Relaxed structures: VFe6Ir

In VFe6Ir, every V atom was replaced by Nb, Hf or W. Each began in the structure of VFe6Ir, and the atoms and the lattice relaxed within its symmetry.

NbFe6Ir (P4/mmm), spin-polarized, relaxed in r2SCAN (VASP):
{"group": "P4/mmm", "cell": {"a": 4.154, "c": 5.972}, "sites": [["Fe", "1b", 0, 0, 0.5], ["Fe", "1c", 0.5, 0.5, 0], ["Fe", "4i", 0, 0.5, 0.2546], ["Ir", "1d", 0.5, 0.5, 0.5], ["Nb", "1a", 0, 0, 0]]}

HfFe6Ir (P4/mmm), spin-polarized, relaxed in r2SCAN (VASP):
{"group": "P4/mmm", "cell": {"a": 4.159, "c": 6.094}, "sites": [["Fe", "1b", 0, 0, 0.5], ["Fe", "1c", 0.5, 0.5, 0], ["Fe", "4i", 0, 0.5, 0.2616], ["Hf", "1a", 0, 0, 0], ["Ir", "1d", 0.5, 0.5, 0.5]]}

WFe6Ir (P4/mmm), spin-polarized, relaxed in r2SCAN (VASP):
{"group": "P4/mmm", "cell": {"a": 4.124, "c": 5.927}, "sites": [["Fe", "1b", 0, 0, 0.5], ["Fe", "1c", 0.5, 0.5, 0], ["Fe", "4i", 0, 0.5, 0.2503], ["Ir", "1d", 0.5, 0.5, 0.5], ["W", "1a", 0, 0, 0]]}

HfFe6Ir (P4/mmm), held on the lattice of VFe6Ir, spin-polarized, relaxed in PBEsol (VASP) (doubtful):
{"group": "P4/mmm", "cell": {"a": 4.024, "c": 5.759}, "sites": [["Fe", "1b", 0, 0, 0.5], ["Fe", "1c", 0.5, 0.5, 0], ["Fe", "4i", 0, 0.5, 0.2565], ["Hf", "1a", 0, 0, 0], ["Ir", "1d", 0.5, 0.5, 0.5]]}

HfFe6Ir (P4/mmm), held on the lattice of VFe6Ir, spin-polarized, relaxed in r2SCAN (VASP):
{"group": "P4/mmm", "cell": {"a": 4.109, "c": 5.875}, "sites": [["Fe", "1b", 0, 0, 0.5], ["Fe", "1c", 0.5, 0.5, 0], ["Fe", "4i", 0, 0.5, 0.2587], ["Hf", "1a", 0, 0, 0], ["Ir", "1d", 0.5, 0.5, 0.5]]}
